Relaxed structures from a DFT study of N on O's site in Y2O3 (Ia-3)

They can include metastable forms and reference structures, such as a clean host or a free molecule. Learned potentials proposed many of the starting structures, and made any amorphous part.

A periodic cell (NO47Y32, charge -1), relaxed in r2SCAN:
80
Lattice="0 0 -10.6087 0 10.6087 0 10.6087 0 0" pbc="T T T"
O 3.82 1.38 -9.573
O 6.792 3.927 -9.564
O 1.492 6.682 -9.578
O 9.114 9.224 -9.574
O 9.565 1.492 -9.237
O 1.038 3.814 -9.236
O 6.347 6.794 -9.233
O 4.267 9.109 -9.238
O 6.686 1.04 -9.122
O 3.927 4.259 -9.116
O 9.226 6.347 -9.117
O 1.383 9.555 -9.126
Y 5.308 2.642 -8.303
Y 0 7.958 -8.306
Y 3.005 -0.001 -7.962
Y 2.302 5.307 -7.965
Y 7.611 5.301 -7.958
Y 8.307 10.604 -7.958
Y 0.002 2.647 -7.614
Y 5.304 7.955 -7.614
O 1.383 1.043 -6.858
O 9.229 4.266 -6.798
O 3.929 6.341 -6.806
O 6.682 9.558 -6.809
O 4.286 1.466 -6.703
O 6.351 3.809 -6.684
O 1.043 6.795 -6.688
O 9.546 9.097 -6.707
O 9.099 1.383 -6.372
O 1.492 3.941 -6.372
O 6.798 6.679 -6.354
O 3.814 9.22 -6.352
Y 0.03 0.044 -5.279
Y 5.307 0.002 -5.312
Y 2.624 2.309 -5.29
Y 7.968 2.996 -5.304
Y 0.005 5.289 -5.297
Y 5.304 5.3 -5.307
Y 2.648 7.605 -5.308
Y 7.97 8.303 -5.313
O 6.814 1.377 -4.266
O 3.827 3.933 -4.26
O 9.119 6.684 -4.271
O 1.493 9.193 -4.27
N 1.047 1.509 -3.938
O 9.528 3.849 -3.917
O 4.262 6.796 -3.93
O 6.35 9.111 -3.932
O 3.974 1.028 -3.813
O 6.679 4.265 -3.815
O 1.38 6.333 -3.814
O 9.221 9.549 -3.815
Y 5.306 2.645 -3.007
Y 0.003 7.964 -3.009
Y 2.284 0.042 -2.691
Y 2.995 5.288 -2.658
Y 8.299 5.309 -2.654
Y 7.622 10.606 -2.658
Y 0.021 2.629 -2.339
Y 5.301 7.962 -2.312
O 9.217 1.035 -1.48
O 1.384 4.274 -1.483
O 6.674 6.351 -1.491
O 3.94 9.557 -1.488
O 6.349 1.493 -1.383
O 4.267 3.805 -1.379
O 9.561 6.804 -1.382
O 1.036 9.115 -1.386
O 1.491 1.376 -0.989
O 9.084 3.95 -1.028
O 3.808 6.676 -1.048
O 6.803 9.229 -1.047
Y 0.002 0 -0.009
Y 7.963 2.307 -0.006
Y 2.645 2.998 -0.003
Y 5.301 5.302 -0.003
Y 10.603 5.298 -0.01
Y 7.956 7.611 -0.004
Y 2.649 8.309 -0.018
Y 5.303 10.607 -0.011

A periodic cell (NO47Y32, charge +1), relaxed in r2SCAN:
80
Lattice="0 0 -10.6087 0 10.6087 0 10.6087 0 0" pbc="T T T"
Y 5.3 0.009 -10.598
Y 2.669 3.014 -10.602
Y 5.295 5.31 -10.59
Y 10.605 5.338 -10.593
Y 7.943 7.645 -10.575
Y 2.647 8.285 -10.583
Y 10.595 10.584 -10.585
O 3.804 1.385 -9.571
O 6.799 3.935 -9.564
O 1.475 6.693 -9.564
O 9.117 9.229 -9.561
O 9.562 1.504 -9.25
O 1.029 3.818 -9.25
O 6.344 6.801 -9.223
O 4.259 9.115 -9.233
O 6.668 1.05 -9.13
O 3.929 4.266 -9.123
O 9.225 6.358 -9.102
O 1.373 9.556 -9.108
Y 5.299 2.651 -8.301
Y 10.599 7.966 -8.284
Y 2.99 0.008 -7.954
Y 2.331 5.331 -7.985
Y 8.264 10.596 -7.978
Y 7.616 5.306 -7.949
Y 10.606 2.651 -7.618
Y 5.298 7.961 -7.609
O 1.374 1.036 -6.821
O 9.231 4.269 -6.764
O 3.931 6.356 -6.779
O 6.663 9.563 -6.781
O 4.26 1.499 -6.69
O 6.353 3.797 -6.68
O 1.053 6.809 -6.671
O 9.53 9.113 -6.682
O 9.051 1.356 -6.434
O 1.538 3.973 -6.433
O 3.801 9.235 -6.35
O 6.798 6.68 -6.35
Y 2.628 2.398 -5.353
Y 7.942 2.925 -5.365
Y 0.076 5.31 -5.35
Y 5.269 0 -5.307
Y 10.544 0.031 -5.342
Y 5.323 5.316 -5.306
Y 2.664 7.642 -5.297
Y 7.94 8.286 -5.304
O 6.765 1.365 -4.27
O 3.845 3.952 -4.269
N 0.508 2.074 -4.229
O 10.093 3.249 -4.22
O 9.121 6.574 -4.249
O 1.486 9.344 -4.248
O 4.268 6.806 -3.923
O 6.331 9.114 -3.922
O 3.815 1.085 -3.821
O 6.8 4.225 -3.822
O 1.385 6.379 -3.817
O 9.21 9.528 -3.819
Y 5.3 2.653 -3.009
Y 10.604 7.967 -2.995
Y 7.607 10.602 -2.65
Y 2.996 5.311 -2.647
Y 8.213 5.403 -2.567
Y 2.361 10.555 -2.578
Y 5.292 7.969 -2.304
Y 0.009 2.64 -2.131
O 6.664 6.375 -1.482
O 3.916 9.563 -1.49
O 9.206 1.016 -1.445
O 6.328 1.49 -1.391
O 4.273 3.823 -1.386
O 1.387 4.3 -1.449
O 9.537 6.842 -1.363
O 1.052 9.096 -1.368
O 1.514 1.358 -1.072
O 9.068 3.966 -1.113
O 3.811 6.686 -1.037
O 6.782 9.238 -1.037
Y 7.928 2.306 0.001

A periodic cell (NO47Y32, charge +1, atomic moments summing to 1.5 μB), relaxed in r2SCAN:
80
Lattice="0 0 -10.6087 0 10.6087 0 10.6087 0 0" pbc="T T T"
Y 7.94 2.293 -10.596
Y 0.004 5.323 -10.591
Y 2.656 8.292 -10.596
Y 5.309 10.604 -10.603
O 3.794 1.372 -9.583
O 6.802 3.926 -9.575
O 1.493 6.688 -9.567
O 9.122 9.233 -9.585
O 9.575 1.487 -9.23
O 1.041 3.804 -9.234
O 6.346 6.792 -9.235
O 4.256 9.117 -9.226
O 6.681 1.037 -9.125
O 3.92 4.26 -9.129
O 9.229 6.347 -9.11
O 1.373 9.583 -9.109
Y 5.311 2.66 -8.33
Y 0 7.946 -8.319
Y 2.313 5.312 -7.967
Y 7.615 5.297 -7.959
Y 3 10.6 -7.958
Y 8.285 10.597 -7.978
Y 0.005 2.646 -7.606
Y 5.303 7.948 -7.618
O 9.237 4.243 -6.794
O 3.925 6.345 -6.792
O 6.679 9.557 -6.8
O 1.392 1.045 -6.711
O 4.312 1.474 -6.724
O 6.343 3.803 -6.688
O 1.042 6.806 -6.685
O 9.534 9.073 -6.706
O 9.113 1.35 -6.354
O 1.509 3.939 -6.364
O 6.799 6.675 -6.357
O 3.809 9.228 -6.35
Y 2.8 2.397 -5.413
Y 10.538 10.492 -5.385
Y 7.951 2.983 -5.311
Y 0.007 5.31 -5.312
Y 5.327 5.32 -5.302
Y 2.658 7.614 -5.308
Y 7.928 8.275 -5.301
Y 5.309 10.592 -5.308
O 6.787 1.371 -4.262
O 3.843 3.953 -4.263
O 9.114 6.666 -4.263
O 1.491 9.28 -4.264
N 1.003 1.607 -4.012
O 9.602 3.77 -3.922
O 4.264 6.806 -3.927
O 6.34 9.107 -3.926
O 3.884 1.063 -3.839
O 6.704 4.253 -3.814
O 1.379 6.36 -3.816
O 9.219 9.546 -3.822
Y 5.312 2.656 -2.994
Y 10.607 7.949 -2.99
Y 8.297 5.314 -2.657
Y 7.604 10.604 -2.653
Y 2.998 5.318 -2.65
Y 2.375 10.543 -2.619
Y 5.314 7.941 -2.306
Y 10.528 2.723 -2.204
O 9.212 1.044 -1.478
O 1.368 4.286 -1.481
O 6.69 6.338 -1.502
O 3.933 9.557 -1.492
O 6.336 1.487 -1.378
O 4.254 3.814 -1.387
O 9.565 6.799 -1.38
O 1.057 9.106 -1.375
O 1.492 1.387 -1.155
O 9.102 3.934 -1.023
O 3.814 6.686 -1.039
O 6.794 9.225 -1.042
Y 2.653 2.999 -0.012
Y 5.306 5.303 -0.006
Y 7.954 7.608 0.001
Y 10.607 10.604 -0.009

A periodic cell (NO47Y32, charge +3, atomic moments summing to 1.5 μB), relaxed in r2SCAN:
80
Lattice="0 0 -10.6087 0 10.6087 0 10.6087 0 0" pbc="T T T"
Y 7.907 2.296 -10.596
Y 2.69 3.016 -10.596
Y 5.285 5.321 -10.589
Y 0.005 5.364 -10.577
Y 7.933 7.643 -10.566
Y 2.666 8.28 -10.567
Y 5.315 10.601 -10.587
Y 10.595 10.561 -10.58
O 3.796 1.377 -9.579
O 6.803 3.937 -9.579
O 1.486 6.691 -9.559
O 9.115 9.233 -9.559
O 9.569 1.502 -9.247
O 1.03 3.812 -9.248
O 6.341 6.797 -9.216
O 4.257 9.125 -9.214
O 6.68 1.048 -9.125
O 3.918 4.266 -9.126
O 9.23 6.342 -9.09
O 1.369 9.584 -9.09
Y 5.3 2.658 -8.352
Y 10.605 7.96 -8.328
Y 2.341 5.329 -7.98
Y 7.607 5.316 -7.958
Y 2.995 10.606 -7.958
Y 8.258 10.592 -7.98
Y 10.605 2.656 -7.615
Y 5.3 7.961 -7.61
O 3.929 6.356 -6.769
O 6.669 9.566 -6.769
O 1.394 1.071 -6.698
O 4.307 1.504 -6.712
O 6.299 3.805 -6.708
O 9.208 4.237 -6.709
O 1.058 6.854 -6.692
O 9.536 9.063 -6.695
O 9.093 1.329 -6.378
O 1.509 3.981 -6.38
O 6.804 6.679 -6.348
O 3.795 9.241 -6.346
Y 2.809 2.413 -5.454
Y 7.805 2.905 -5.446
Y 0.051 5.442 -5.432
Y 10.545 10.467 -5.434
Y 5.326 5.347 -5.297
Y 2.681 7.643 -5.292
Y 7.915 8.275 -5.293
Y 5.273 10.575 -5.296
O 6.734 1.353 -4.269
N 0.369 2.241 -4.329
O 3.865 3.961 -4.268
O 10.124 3.188 -4.23
O 9.112 6.588 -4.238
O 1.488 9.332 -4.238
O 4.268 6.817 -3.914
O 6.332 9.106 -3.914
O 3.762 1.118 -3.842
O 6.836 4.198 -3.843
O 1.364 6.363 -3.835
O 9.233 9.554 -3.834
Y 5.302 2.658 -2.988
Y 10.605 7.96 -2.97
Y 7.6 10.594 -2.651
Y 3.001 5.33 -2.65
Y 8.202 5.416 -2.57
Y 2.398 10.504 -2.568
Y 5.3 7.96 -2.288
Y 10.595 2.665 -1.95
O 9.225 1.03 -1.467
O 1.373 4.287 -1.467
O 6.66 6.366 -1.478
O 3.94 9.556 -1.476
O 6.332 1.481 -1.388
O 4.266 3.831 -1.388
O 9.531 6.834 -1.354
O 1.066 9.088 -1.353
O 1.503 1.368 -1.119
O 9.089 3.953 -1.106
O 3.803 6.688 -1.035
O 6.796 9.235 -1.037

A periodic cell (NO47Y32, atomic moments summing to 0.7 μB), relaxed in r2SCAN:
80
Lattice="0 0 -10.6087 0 10.6087 0 10.6087 0 0" pbc="T T T"
Y 7.941 2.311 -10.605
Y 10.597 5.322 -10.602
O 3.803 1.385 -9.578
O 6.783 3.932 -9.564
O 1.487 6.694 -9.568
O 9.109 9.236 -9.575
O 9.557 1.496 -9.234
O 1.034 3.82 -9.235
O 6.341 6.801 -9.237
O 4.255 9.117 -9.247
O 6.673 1.043 -9.124
O 3.919 4.267 -9.122
O 9.22 6.361 -9.113
O 1.372 9.569 -9.125
Y 5.303 2.657 -8.311
Y 10.603 7.961 -8.306
Y 2.995 0.001 -7.97
Y 8.293 0.001 -7.964
Y 2.301 5.315 -7.965
Y 7.607 5.306 -7.959
Y 10.604 2.654 -7.621
Y 5.297 7.958 -7.621
O 1.379 1.054 -6.831
O 9.226 4.262 -6.795
O 3.923 6.349 -6.802
O 6.676 9.564 -6.804
O 4.285 1.476 -6.707
O 6.345 3.811 -6.683
O 1.035 6.799 -6.684
O 9.547 9.103 -6.699
O 9.114 1.373 -6.356
O 1.493 3.936 -6.368
O 6.793 6.686 -6.359
O 3.805 9.23 -6.358
Y 2.689 2.341 -5.35
Y 7.959 2.993 -5.305
Y 0.003 5.295 -5.3
Y 5.31 5.313 -5.307
Y 2.649 7.612 -5.311
Y 7.95 8.298 -5.308
Y 0.002 10.586 -5.333
Y 5.301 10.604 -5.313
O 6.79 1.379 -4.265
O 3.83 3.941 -4.273
O 9.113 6.677 -4.268
O 1.491 9.231 -4.266
N 1.024 1.577 -3.949
O 9.559 3.803 -3.918
O 4.256 6.802 -3.931
O 6.343 9.115 -3.932
O 3.921 1.051 -3.822
O 6.686 4.264 -3.814
O 1.375 6.351 -3.816
O 9.222 9.556 -3.824
Y 5.301 2.659 -3.002
Y 10.602 7.96 -3.003
Y 2.309 0.006 -2.664
Y 7.612 0.003 -2.659
Y 2.989 5.301 -2.66
Y 8.291 5.317 -2.652
Y 10.585 2.689 -2.254
Y 5.295 7.96 -2.317
O 9.206 1.048 -1.472
O 1.373 4.295 -1.467
O 6.671 6.356 -1.502
O 3.904 9.58 -1.516
O 6.336 1.497 -1.384
O 4.255 3.817 -1.384
O 9.556 6.813 -1.38
O 1.038 9.123 -1.388
O 1.486 1.388 -1.062
O 3.803 6.69 -1.052
O 6.782 9.236 -1.051
O 9.078 3.959 -1.019
Y 5.296 0.009 -0.01
Y 10.597 0.001 -0.007
Y 2.647 3.012 -0.003
Y 5.298 5.313 -0.006
Y 7.946 7.619 -0.006
Y 2.639 8.306 -0.009

A periodic cell (NO47Y32, charge +2, atomic moments summing to 0.7 μB), relaxed in r2SCAN:
80
Lattice="0 0 -10.6087 0 10.6087 0 10.6087 0 0" pbc="T T T"
Y 5.306 0.001 -10.599
Y 7.917 2.305 -10.603
Y 2.68 3.014 -10.596
Y 5.292 5.317 -10.593
Y 10.607 5.352 -10.584
Y 7.939 7.643 -10.574
Y 2.657 8.284 -10.581
Y 10.597 10.574 -10.579
O 3.807 1.383 -9.575
O 6.796 3.935 -9.57
O 1.481 6.693 -9.56
O 9.117 9.229 -9.557
O 9.564 1.505 -9.25
O 1.029 3.816 -9.247
O 6.343 6.799 -9.219
O 4.264 9.114 -9.23
O 6.673 1.047 -9.129
O 3.925 4.268 -9.123
O 9.227 6.354 -9.095
O 1.374 9.563 -9.105
Y 5.3 2.656 -8.324
Y 10.606 7.963 -8.302
Y 2.333 5.327 -7.981
Y 7.613 5.31 -7.954
Y 2.995 10.606 -7.968
Y 8.264 10.599 -7.981
Y 10.605 2.652 -7.618
Y 5.299 7.96 -7.608
O 1.387 1.039 -6.794
O 3.926 6.356 -6.773
O 6.67 9.565 -6.777
O 4.269 1.511 -6.694
O 6.333 3.796 -6.69
O 9.221 4.259 -6.742
O 1.046 6.821 -6.674
O 9.547 9.102 -6.683
O 9.066 1.349 -6.407
O 1.524 3.968 -6.404
O 6.801 6.679 -6.348
O 3.8 9.24 -6.35
Y 2.706 2.377 -5.411
Y 7.883 2.93 -5.398
Y 0.062 5.365 -5.385
Y 10.549 10.568 -5.401
Y 5.321 5.328 -5.301
Y 2.67 7.646 -5.295
Y 7.931 8.282 -5.297
Y 5.273 10.591 -5.299
O 6.75 1.364 -4.274
O 3.843 3.946 -4.278
O 9.12 6.581 -4.25
O 1.483 9.346 -4.251
N 0.429 2.15 -4.232
O 10.124 3.184 -4.188
O 4.267 6.812 -3.922
O 6.333 9.11 -3.921
O 3.784 1.098 -3.834
O 6.813 4.214 -3.83
O 1.377 6.373 -3.826
O 9.224 9.553 -3.832
Y 5.296 2.656 -3.004
Y 10.602 7.966 -2.989
Y 3 5.321 -2.652
Y 7.603 10.601 -2.653
Y 8.214 5.406 -2.572
Y 2.371 10.536 -2.571
Y 5.297 7.965 -2.299
Y 10.605 2.659 -2.023
O 9.215 1.021 -1.454
O 1.385 4.298 -1.455
O 6.663 6.37 -1.483
O 3.928 9.561 -1.489
O 6.33 1.488 -1.393
O 4.269 3.827 -1.389
O 9.537 6.84 -1.362
O 1.055 9.092 -1.365
O 1.516 1.359 -1.079
O 9.067 3.969 -1.099
O 3.807 6.687 -1.039
O 6.791 9.238 -1.039

A periodic cell (NO95Y64, charge -1), relaxed in r2SCAN:
160
Lattice="-10.6087 -10.6087 0 -10.6087 0 -10.6087 0 -10.6087 -10.6087" pbc="T T T"
O -12.095 -11.985 -20.187
O -14.873 -14.416 -19.837
O -17.295 -16.957 -19.723
Y -13.608 -15.911 -18.566
Y -12.908 -10.61 -18.561
Y -15.913 -13.256 -18.217
Y -10.603 -7.959 -18.218
O -9.23 -9.566 -17.464
O -17.292 -14.866 -17.407
O -14.541 -11.645 -17.407
O -16.931 -19.753 -17.308
O -14.868 -17.407 -17.291
O -11.672 -12.119 -17.31
O -19.722 -17.272 -16.976
O -14.42 -14.533 -16.958
O -12.121 -9.222 -16.977
Y -13.257 -18.219 -15.914
Y -15.913 -15.915 -15.912
Y -18.565 -13.607 -15.911
Y -13.251 -12.911 -15.918
Y -15.909 -10.607 -15.91
Y -10.58 -10.563 -15.881
Y -7.983 -8.299 -15.895
Y -10.602 -5.318 -15.9
O -14.399 -19.84 -14.874
O -17.387 -17.283 -14.864
O -12.101 -14.541 -14.876
O -9.117 -12.023 -14.872
O -14.42 -9.228 -14.865
O -11.645 -17.41 -14.536
O -16.954 -14.419 -14.535
O -14.876 -12.1 -14.536
N -9.561 -9.094 -14.542
O -11.692 -6.752 -14.518
O -14.524 -16.953 -14.425
O -19.833 -14.868 -14.416
O -9.231 -14.886 -14.42
O -12.001 -11.671 -14.417
O -6.63 -9.58 -14.413
Y -15.909 -18.569 -13.611
Y -10.605 -13.252 -13.611
Y -18.221 -15.928 -13.261
Y -12.91 -15.912 -13.264
Y -13.596 -10.608 -13.261
Y -8.326 -10.562 -13.293
Y -2.993 -10.608 -13.262
Y -12.921 -5.298 -13.254
Y -10.606 -18.566 -12.916
Y -15.912 -13.262 -12.918
Y -5.311 -13.25 -12.912
Y -10.588 -7.974 -12.942
O -11.98 -20.176 -12.105
O -9.229 -16.958 -12.104
O -14.532 -14.873 -12.104
O -17.29 -11.653 -12.106
O -6.673 -11.653 -12.088
O -12.005 -9.568 -12.081
O -9.223 -6.33 -12.083
O -11.653 -14.422 -11.987
O -20.168 -12.1 -11.991
O -9.579 -12.1 -11.985
O -14.876 -9.114 -11.986
O -4.252 -9.114 -11.987
O -6.34 -6.805 -11.983
O -11.651 -3.799 -11.986
O -12.099 -17.293 -11.654
O -17.4 -14.539 -11.652
O -14.417 -11.99 -11.653
O -6.806 -14.534 -11.649
O -3.806 -11.982 -11.649
O -9.119 -9.23 -11.589
O -12.132 -6.655 -11.627
Y -7.956 -18.219 -10.607
Y -10.606 -15.91 -10.611
Y -5.307 -15.909 -10.606
Y -13.259 -13.607 -10.607
Y -18.563 -12.921 -10.609
Y -7.962 -12.899 -10.621
Y -21.21 -10.609 -10.606
Y -15.909 -10.609 -10.611
Y -10.611 -10.602 -10.613
Y -5.308 -10.605 -10.614
Y -13.258 -8.294 -10.611
Y -2.647 -8.305 -10.608
Y -7.963 -7.61 -10.605
Y -10.614 -5.309 -10.611
Y -5.302 -5.309 -10.61
Y -13.26 -2.994 -10.608
O -9.119 -14.528 -9.57
O -12.108 -11.991 -9.558
O -17.404 -9.231 -9.577
O -6.788 -9.226 -9.557
O -14.429 -6.679 -9.56
O -3.804 -6.684 -9.564
O -9.112 -3.928 -9.566
O -9.568 -17.403 -9.239
O -14.867 -14.424 -9.23
O -16.948 -12.11 -9.237
O -6.348 -12.097 -9.226
O -11.657 -9.111 -9.221
O -1.036 -9.114 -9.239
O -9.568 -6.793 -9.221
O -11.985 -14.873 -9.116
O -9.23 -11.65 -9.108
O -14.534 -9.568 -9.116
O -3.922 -9.564 -9.116
O -6.676 -6.344 -9.11
O -11.991 -4.257 -9.112
O -9.224 -1.053 -9.126
Y -10.606 -13.258 -8.3
Y -15.915 -7.962 -8.299
Y -5.299 -7.958 -8.299
Y -10.611 -2.649 -8.299
Y -8.304 -15.909 -7.958
Y -18.215 -10.607 -7.955
Y -12.915 -10.608 -7.957
Y -7.61 -10.606 -7.958
Y -8.301 -5.303 -7.958
Y -2.992 -5.306 -7.951
Y -10.608 -7.956 -7.611
Y -5.302 -2.654 -7.61
O -14.526 -11.66 -6.802
O -9.228 -9.564 -6.797
O -11.986 -6.347 -6.801
O -1.377 -6.34 -6.789
O -6.678 -4.268 -6.799
O -9.566 -14.412 -6.679
O -11.646 -12.097 -6.68
O -6.345 -9.112 -6.679
O -4.258 -6.798 -6.678
O -9.563 -3.816 -6.685
O -6.8 -11.983 -6.343
O -12.097 -9.23 -6.345
O -9.113 -6.684 -6.345
O -3.808 -3.927 -6.343
O -6.792 -1.388 -6.348
Y -13.255 -12.915 -5.303
Y -15.912 -10.606 -5.306
Y -10.607 -10.607 -5.304
Y -7.955 -8.301 -5.304
Y -2.64 -7.611 -5.294
Y -10.607 -5.303 -5.305
Y -5.303 -5.306 -5.301
Y -7.959 -2.998 -5.302
O -9.112 -11.984 -4.263
O -6.8 -6.684 -4.261
O -1.486 -3.913 -4.26
O -9.563 -9.115 -3.926
O -6.346 -3.812 -3.923
O -4.25 -1.499 -3.924
O -11.98 -11.645 -3.81
O -6.684 -9.564 -3.81
O -3.939 -6.342 -3.803
Y -10.606 -13.261 -2.998
Y -5.303 -7.956 -2.995
Y -8.299 -10.61 -2.652
Y -7.611 -5.303 -2.652
O -3.936 -4.251 -1.486
O -6.347 -6.795 -1.377
O -9.11 -9.229 -1.046

A periodic cell (NO95Y64, charge +1, atomic moments summing to 1.5 μB), relaxed in r2SCAN:
160
Lattice="-10.6087 -10.6087 0 -10.6087 0 -10.6087 0 -10.6087 -10.6087" pbc="T T T"
O -12.103 -11.982 -20.178
O -14.87 -14.417 -19.846
O -17.286 -16.951 -19.73
Y -13.603 -15.909 -18.569
Y -12.939 -10.609 -18.588
Y -15.918 -13.256 -18.23
Y -10.604 -7.956 -18.213
O -17.286 -14.866 -17.406
O -14.542 -11.65 -17.408
O -16.902 -19.737 -17.325
O -14.877 -17.397 -17.294
O -11.683 -12.133 -17.308
O -9.21 -9.558 -17.326
O -19.701 -17.276 -16.98
O -14.418 -14.529 -16.966
O -12.1 -9.254 -16.965
Y -10.674 -10.711 -15.986
Y -7.812 -8.207 -16.014
Y -13.261 -18.217 -15.916
Y -21.2 -15.91 -15.919
Y -15.891 -15.884 -15.907
Y -10.61 -15.905 -15.914
Y -18.562 -13.599 -15.917
Y -13.294 -12.93 -15.903
O -14.428 -19.836 -14.865
O -17.371 -17.259 -14.871
O -12.105 -14.531 -14.867
O -9.112 -11.934 -14.875
O -14.42 -9.231 -14.873
N -9.613 -8.973 -14.643
O -11.649 -17.4 -14.538
O -16.955 -14.405 -14.531
O -14.879 -12.098 -14.532
O -11.621 -6.829 -14.528
O -14.526 -16.954 -14.416
O -19.836 -14.87 -14.424
O -9.227 -14.843 -14.42
O -11.994 -11.659 -14.43
O -6.719 -9.54 -14.449
Y -15.903 -18.553 -13.599
Y -10.614 -13.262 -13.597
Y -18.219 -15.898 -13.259
Y -12.914 -15.911 -13.258
Y -13.611 -10.605 -13.263
Y -2.992 -10.608 -13.261
Y -12.923 -5.283 -13.272
Y -8.239 -10.66 -13.233
Y -10.607 -18.561 -12.92
Y -15.913 -13.256 -12.91
Y -5.29 -13.272 -12.926
Y -10.679 -7.886 -12.823
O -11.989 -20.169 -12.101
O -9.23 -16.949 -12.105
O -14.534 -14.867 -12.101
O -6.673 -11.653 -12.113
O -17.293 -11.648 -12.098
O -11.999 -9.558 -12.087
O -9.239 -6.32 -12.084
O -11.647 -14.412 -11.985
O -20.175 -12.101 -11.982
O -9.544 -12.103 -11.991
O -14.875 -9.115 -11.988
O -4.262 -9.111 -11.987
O -6.35 -6.788 -11.991
O -11.654 -3.809 -11.99
O -9.113 -9.215 -11.757
O -12.101 -17.287 -11.651
O -6.789 -14.53 -11.657
O -14.418 -11.983 -11.651
O -3.814 -11.986 -11.654
O -17.409 -14.528 -11.647
O -12.11 -6.671 -11.641
Y -10.609 -21.208 -10.612
Y -7.956 -18.219 -10.613
Y -15.91 -15.905 -10.607
Y -10.61 -15.916 -10.608
Y -13.26 -13.604 -10.609
Y -18.563 -12.907 -10.609
Y -7.951 -12.927 -10.598
Y -15.916 -10.609 -10.612
Y -10.608 -10.615 -10.616
Y -5.295 -10.602 -10.604
Y -13.276 -8.317 -10.594
Y -2.649 -8.291 -10.61
Y -7.951 -7.599 -10.618
Y -10.599 -5.275 -10.592
Y -13.262 -2.991 -10.61
O -9.116 -14.53 -9.572
O -12.091 -11.982 -9.578
O -17.407 -9.229 -9.564
O -6.811 -9.228 -9.585
O -14.41 -6.678 -9.575
O -3.812 -6.679 -9.567
O -9.113 -3.915 -9.56
O -9.565 -17.409 -9.229
O -14.866 -14.419 -9.229
O -16.958 -12.097 -9.224
O -6.346 -12.097 -9.239
O -11.637 -9.117 -9.238
O -1.043 -9.111 -9.224
O -9.565 -6.795 -9.236
O -11.985 -14.868 -9.113
O -9.229 -11.645 -9.127
O -14.527 -9.568 -9.121
O -3.933 -9.561 -9.121
O -6.686 -6.346 -9.121
O -11.986 -4.252 -9.117
O -9.233 -1.023 -9.099
Y -10.608 -13.258 -8.304
Y -15.895 -7.947 -8.325
Y -5.308 -7.95 -8.304
Y -10.604 -2.655 -8.313
Y -8.292 -15.896 -7.973
Y -18.207 -10.616 -7.956
Y -12.908 -10.609 -7.957
Y -7.616 -10.602 -7.959
Y -8.297 -5.302 -7.952
Y -2.99 -5.307 -7.957
Y -10.608 -7.952 -7.613
Y -5.297 -2.656 -7.613
O -14.528 -11.655 -6.799
O -9.231 -9.561 -6.799
O -1.368 -6.361 -6.792
O -11.987 -6.34 -6.798
O -6.681 -4.259 -6.795
O -9.565 -14.417 -6.686
O -11.648 -12.1 -6.688
O -6.351 -9.11 -6.69
O -4.254 -6.805 -6.685
O -9.563 -3.794 -6.681
O -6.802 -11.982 -6.356
O -12.103 -9.227 -6.35
O -9.115 -6.674 -6.348
O -3.805 -3.929 -6.35
O -6.789 -1.376 -6.344
Y -13.252 -12.919 -5.311
Y -15.895 -10.619 -5.308
Y -10.606 -10.606 -5.305
Y -5.312 -10.604 -5.308
Y -7.958 -8.296 -5.304
Y -2.652 -7.625 -5.31
Y -5.299 -5.307 -5.309
Y -7.947 -2.992 -5.309
O -9.114 -11.985 -4.259
O -6.793 -6.678 -4.264
O -1.487 -3.938 -4.269
O -9.566 -9.114 -3.927
O -6.342 -3.808 -3.932
O -4.256 -1.495 -3.93
O -11.986 -11.656 -3.813
O -6.683 -9.561 -3.813
O -3.908 -6.35 -3.819
Y -10.604 -13.257 -2.998
Y -5.305 -7.954 -2.999
Y -8.3 -10.604 -2.653
Y -7.611 -5.301 -2.655
O -3.919 -4.262 -1.504
O -6.346 -6.793 -1.383
O -9.116 -9.226 -1.045
Y -5.303 -5.303 -0.007
